Relaxed structures: CaCu4Zn2

Films of CaCu4Zn2 with (101) faces were cut to different thicknesses. Each has the bulk's composition, and bare surfaces. Indices refer to the conventional cell of the ordered crystal (I4/mmm). The in-plane lattice was held at the bulk's, and all atoms relaxed.

CaCu4Zn2 (I4/mmm), relaxed in PBEsol:
{"group": "I4/mmm", "cell": {"a": 6.372, "c": 4.939}, "sites": [["Ca", "2a", 0, 0, 0], ["Cu", "8h", 0.1906, 0.1906, 0.5], ["Zn", "4d", 0, 0.5, 0.25]]}

CaCu4Zn2 (I4/mmm), relaxed in r2SCAN+D4:
{"group": "I4/mmm", "cell": {"a": 6.375, "c": 4.957}, "sites": [["Ca", "2a", 0, 0, 0], ["Cu", "8h", 0.1904, 0.1904, 0.5], ["Zn", "4d", 0, 0.5, 0.25]]}

The (101) surface of CaCu4Zn2 (I4/mmm), 3.9 Å film, relaxed in r2SCAN:
7
Lattice="5.1679 -0.0027 0 -1.1965 5.0275 0 0 0 15.4156" pbc="T T F"
Cu 0.258 1.303 6.608
Cu 2.763 4.472 6.608
Zn 0.271 3.867 6.692
Ca 2.78 1.885 7.708
Zn -1.077 4.933 8.723
Cu 0.133 2.469 8.807
Cu 1.6 4.325 8.807

The (101) surface of CaCu4Zn2 (I4/mmm), 3.9 Å film, relaxed in PBEsol:
7
Lattice="5.138 0.0001 0 -1.1868 4.9991 0 0 0 15.4156" pbc="T T F"
Cu 0.26 1.299 6.615
Cu 2.748 4.446 6.615
Zn 0.264 3.852 6.687
Ca 2.764 1.876 7.708
Zn -1.06 4.899 8.729
Cu 0.131 2.453 8.801
Cu 1.594 4.305 8.801

The (101) surface of CaCu4Zn2 (I4/mmm), 3.9 Å film, relaxed in r2SCAN+D4:
7
Lattice="5.1442 -0.0029 0 -1.1912 5.0043 0 0 0 15.4156" pbc="T T F"
Cu 0.261 1.299 6.6
Cu 2.749 4.448 6.6
Zn 0.268 3.851 6.691
Ca 2.767 1.876 7.708
Zn -1.07 4.909 8.725
Cu 0.129 2.456 8.815
Cu 1.593 4.309 8.815

The (101) surface of CaCu4Zn2 (I4/mmm), 7.8 Å film, relaxed in r2SCAN:
14
Lattice="5.1679 -0.0027 0 -1.1965 5.0275 0 0 0 19.3194" pbc="T T F"
Cu 0.25 1.305 6.658
Zn 0.298 3.847 6.741
Cu 2.76 4.48 6.658
Ca 2.752 1.907 7.627
Zn -0.951 4.833 8.719
Cu 0.052 2.461 8.945
Cu 1.589 4.406 8.945
Cu 1.582 1.252 10.375
Cu 3.119 3.196 10.375
Zn 4.121 0.825 10.6
Ca 0.419 3.751 11.693
Zn 2.873 1.811 12.579
Cu 0.411 1.178 12.661
Cu 2.921 4.353 12.661

The (101) surface of CaCu4Zn2 (I4/mmm), 7.8 Å film, relaxed in PBEsol:
14
Lattice="5.138 0.0001 0 -1.1868 4.9991 0 0 0 19.3194" pbc="T T F"
Cu 0.253 1.301 6.67
Zn 0.289 3.832 6.741
Cu 2.744 4.452 6.67
Ca 2.737 1.898 7.65
Zn -0.945 4.808 8.724
Cu 0.051 2.45 8.945
Cu 1.579 4.383 8.945
Cu 1.576 1.245 10.374
Cu 3.104 3.178 10.374
Zn 4.1 0.82 10.596
Ca 0.418 3.731 11.669
Cu 0.411 1.176 12.65
Zn 2.866 1.796 12.579
Cu 2.902 4.328 12.65

The (101) surface of CaCu4Zn2 (I4/mmm), 7.8 Å film, relaxed in r2SCAN+D4:
14
Lattice="5.1442 -0.0029 0 -1.1912 5.0043 0 0 0 19.3194" pbc="T T F"
Cu 0.251 1.301 6.655
Zn 0.289 3.834 6.738
Cu 2.745 4.457 6.655
Ca 2.739 1.898 7.629
Zn -0.949 4.813 8.718
Cu 0.05 2.45 8.946
Cu 1.581 4.387 8.946
Cu 1.575 1.245 10.374
Cu 3.106 3.181 10.374
Zn 4.105 0.818 10.601
Ca 0.417 3.734 11.69
Zn 2.866 1.797 12.581
Cu 0.411 1.175 12.665
Cu 2.905 4.33 12.665

The (101) surface of CaCu4Zn2 (I4/mmm), 11.7 Å film, relaxed in r2SCAN:
21
Lattice="5.1679 -0.0027 0 -1.1965 5.0275 0 0 0 23.2233" pbc="T T F"
Cu 0.247 1.301 6.634
Cu 2.763 4.484 6.634
Zn 0.282 3.859 6.713
Ca 2.75 1.908 7.571
Zn -0.95 4.833 8.716
Cu 0.058 2.447 8.913
Cu 1.604 4.403 8.913
Cu 1.6 1.278 10.373
Cu 3.097 3.173 10.373
Zn 4.174 0.783 10.641
Ca 0.391 3.773 11.612
Zn 2.973 1.732 12.583
Cu 0.379 1.239 12.851
Cu 2.853 4.37 12.851
Cu 1.921 0.071 14.311
Cu 4.346 3.139 14.311
Zn 1.732 2.713 14.507
Ca 4.396 0.607 15.652
Zn 0.501 3.686 16.51
Cu 1.731 1.217 16.589
Cu 3.187 3.059 16.589

The (101) surface of CaCu4Zn2 (I4/mmm), 11.7 Å film, relaxed in PBEsol:
21
Lattice="5.138 0.0001 0 -1.1868 4.9991 0 0 0 23.2233" pbc="T T F"
Cu 0.247 1.3 6.66
Zn 0.273 3.845 6.73
Cu 2.743 4.459 6.66
Ca 2.732 1.902 7.61
Zn -0.946 4.809 8.732
Cu 0.052 2.439 8.929
Cu 1.591 4.385 8.929
Cu 1.588 1.27 10.388
Cu 3.083 3.161 10.388
Zn 4.148 0.782 10.645
Ca 0.391 3.752 11.612
Zn 2.958 1.723 12.579
Cu 0.381 1.235 12.836
Cu 2.837 4.344 12.836
Cu 1.916 0.067 14.294
Cu 4.329 3.119 14.294
Zn 1.728 2.695 14.491
Ca 4.375 0.603 15.613
Zn 0.509 3.659 16.493
Cu 1.722 1.205 16.563
Cu 3.177 3.046 16.563

The (101) surface of CaCu4Zn2 (I4/mmm), 11.7 Å film, relaxed in r2SCAN+D4:
21
Lattice="5.1442 -0.0029 0 -1.1912 5.0043 0 0 0 23.2233" pbc="T T F"
Cu 0.247 1.299 6.641
Cu 2.746 4.461 6.641
Zn 0.275 3.846 6.721
Ca 2.736 1.9 7.584
Zn -0.948 4.813 8.723
Cu 0.054 2.437 8.924
Cu 1.594 4.386 8.924
Cu 1.591 1.271 10.381
Cu 3.084 3.16 10.381
Zn 4.155 0.779 10.644
Ca 0.389 3.755 11.612
Zn 2.959 1.724 12.58
Cu 0.378 1.235 12.842
Cu 2.839 4.348 12.842
Cu 1.915 0.069 14.299
Cu 4.328 3.122 14.299
Zn 1.727 2.698 14.5
Ca 4.378 0.603 15.639
Zn 0.504 3.665 16.503
Cu 1.723 1.207 16.582
Cu 3.176 3.046 16.582
